Relaxed structures: SnCO4

In SnCO4, every Sn atom was replaced by Si or Ge. Each began in the structure of SnCO4, and the atoms and the lattice relaxed within its symmetry.

GeCO4 (P4/nbm), held on the lattice of SnCO4, relaxed in PBE (VASP):
{"group": "P4/nbm", "origin": 2, "cell": {"a": 5.118, "c": 4.033}, "sites": [["C", "2c", 0.25, 0.75, 0], ["Ge", "2b", 0.25, 0.25, 0.5], ["O", "8m", 0.0986, 0.5986, 0.7807]]}
